Relaxed structures: SrBi2HfO6

In SrBi2HfO6, every Bi atom was replaced by Al, Sc, Sb or La. Each began in the structure of SrBi2HfO6, and the atoms and the lattice relaxed within its symmetry.

SrBi2HfO6 (R3), relaxed in mBEEF (VASP):
{"group": "R3", "cell": {"a": 6.011, "c": 15.408}, "sites": [["Bi", "3a", 0, 0, 0.2161], ["Bi", "3a", 0, 0, 0.7135], ["Hf", "3a", 0, 0, 0.5114], ["O", "9b", 0.002, 0.409, 0.7891], ["O", "9b", 0.0771, 0.6687, 0.2794], ["Sr", "3a", 0, 0, 0.9996]]}

SrBi2HfO6 (R3), relaxed in HISS (our DFT code):
{"group": "R3", "cell": {"a": 6.035, "c": 15.295}, "sites": [["Bi", "3a", 0, 0, 0.2131], ["Bi", "3a", 0, 0, 0.7112], ["Hf", "3a", 0, 0, 0.5117], ["O", "9b", 0.0112, 0.7534, 0.6138], ["O", "9b", 0.0114, 0.4285, 0.79], ["Sr", "3a", 0, 0, 0.9987]]}

SrAl2HfO6 (R3), relaxed in PBEsol (our DFT code):
{"group": "R3", "cell": {"a": 5.226, "c": 13.329}, "sites": [["Al", "3a", 0, 0, 0.2831], ["Al", "3a", 0, 0, 0.7855], ["Hf", "3a", 0, 0, 0.4978], ["O", "9b", 0.0161, 0.5558, 0.047], ["O", "9b", 0.054, 0.3348, 0.8727], ["Sr", "3a", 0, 0, 0.0283]]}

SrAl2HfO6 (R3), relaxed in mBEEF (VASP):
{"group": "R3", "cell": {"a": 5.223, "c": 13.437}, "sites": [["Al", "3a", 0, 0, 0.2828], ["Al", "3a", 0, 0, 0.7853], ["Hf", "3a", 0, 0, 0.4954], ["O", "9b", 0.0163, 0.5537, 0.048], ["O", "9b", 0.0512, 0.3364, 0.873], ["Sr", "3a", 0, 0, 0.0274]]}

SrAl2HfO6 (R3), relaxed in HSE06 (our DFT code):
{"group": "R3", "cell": {"a": 5.227, "c": 13.354}, "sites": [["Al", "3a", 0, 0, 0.2146], ["Al", "3a", 0, 0, 0.7171], ["Hf", "3a", 0, 0, 0.5029], ["O", "9b", 0.0022, 0.388, 0.4605], ["O", "9b", 0.1273, 0.7781, 0.286], ["Sr", "3a", 0, 0, 0.9721]]}

SrAl2HfO6 (R3), relaxed in HISS (our DFT code):
{"group": "R3", "cell": {"a": 5.211, "c": 13.29}, "sites": [["Al", "3a", 0, 0, 0.2147], ["Al", "3a", 0, 0, 0.7172], ["Hf", "3a", 0, 0, 0.5026], ["O", "9b", 0.0024, 0.3889, 0.4605], ["O", "9b", 0.1275, 0.7784, 0.286], ["Sr", "3a", 0, 0, 0.9722]]}

SrSc2HfO6 (R3), relaxed in PBEsol (our DFT code):
{"group": "R3", "cell": {"a": 5.51, "c": 14.478}, "sites": [["Hf", "3a", 0, 0, 0.4881], ["O", "9b", 0.0075, 0.3506, 0.5436], ["O", "9b", 0.027, 0.5889, 0.0514], ["Sc", "3a", 0, 0, 0.2791], ["Sc", "3a", 0, 0, 0.786], ["Sr", "3a", 0, 0, 0.0156]]}

SrSc2HfO6 (R3), relaxed in mBEEF (VASP):
{"group": "R3", "cell": {"a": 5.547, "c": 14.692}, "sites": [["Hf", "3a", 0, 0, 0.5139], ["O", "9b", 0.0114, 0.3398, 0.7909], ["O", "9b", 0.1042, 0.7415, 0.281], ["Sc", "3a", 0, 0, 0.2121], ["Sc", "3a", 0, 0, 0.7203], ["Sr", "3a", 0, 0, 0.9844]]}

SrSc2HfO6 (R3), relaxed in HSE06 (our DFT code):
{"group": "R3", "cell": {"a": 5.529, "c": 14.571}, "sites": [["Hf", "3a", 0, 0, 0.5124], ["O", "9b", 0.0163, 0.3394, 0.7901], ["O", "9b", 0.1042, 0.7433, 0.2814], ["Sc", "3a", 0, 0, 0.2139], ["Sc", "3a", 0, 0, 0.7206], ["Sr", "3a", 0, 0, 0.9847]]}

SrSc2HfO6 (R3), relaxed in HISS (our DFT code):
{"group": "R3", "cell": {"a": 5.518, "c": 14.529}, "sites": [["Hf", "3a", 0, 0, 0.5124], ["O", "9b", 0.0169, 0.3399, 0.7902], ["O", "9b", 0.104, 0.7426, 0.2813], ["Sc", "3a", 0, 0, 0.2137], ["Sc", "3a", 0, 0, 0.7204], ["Sr", "3a", 0, 0, 0.9852]]}

SrSb2HfO6 (R3), relaxed in PBEsol (our DFT code):
{"group": "R3", "cell": {"a": 6.067, "c": 15.94}, "sites": [["Hf", "3a", 0, 0, 0.4869], ["O", "9b", 0.1105, 0.7096, 0.053], ["O", "9b", 0.1375, 0.3535, 0.5375], ["Sb", "3a", 0, 0, 0.3032], ["Sb", "3a", 0, 0, 0.7953], ["Sr", "3a", 0, 0, 0.9967]]}

SrLa2HfO6 (R3), relaxed in mBEEF (VASP):
{"group": "R3", "cell": {"a": 5.992, "c": 15.342}, "sites": [["Hf", "3a", 0, 0, 0.5134], ["La", "3a", 0, 0, 0.2295], ["La", "3a", 0, 0, 0.7307], ["O", "9b", 0.0514, 0.345, 0.1172], ["O", "9b", 0.0682, 0.6691, 0.2728], ["Sr", "3a", 0, 0, 0.0025]]}

SrLa2HfO6 (R3), relaxed in HISS (our DFT code):
{"group": "R3", "cell": {"a": 5.993, "c": 15.243}, "sites": [["Hf", "3a", 0, 0, 0.5136], ["La", "3a", 0, 0, 0.2295], ["La", "3a", 0, 0, 0.7316], ["O", "9b", 0.0036, 0.7352, 0.6062], ["O", "9b", 0.0522, 0.3406, 0.1166], ["Sr", "3a", 0, 0, 0.0031]]}
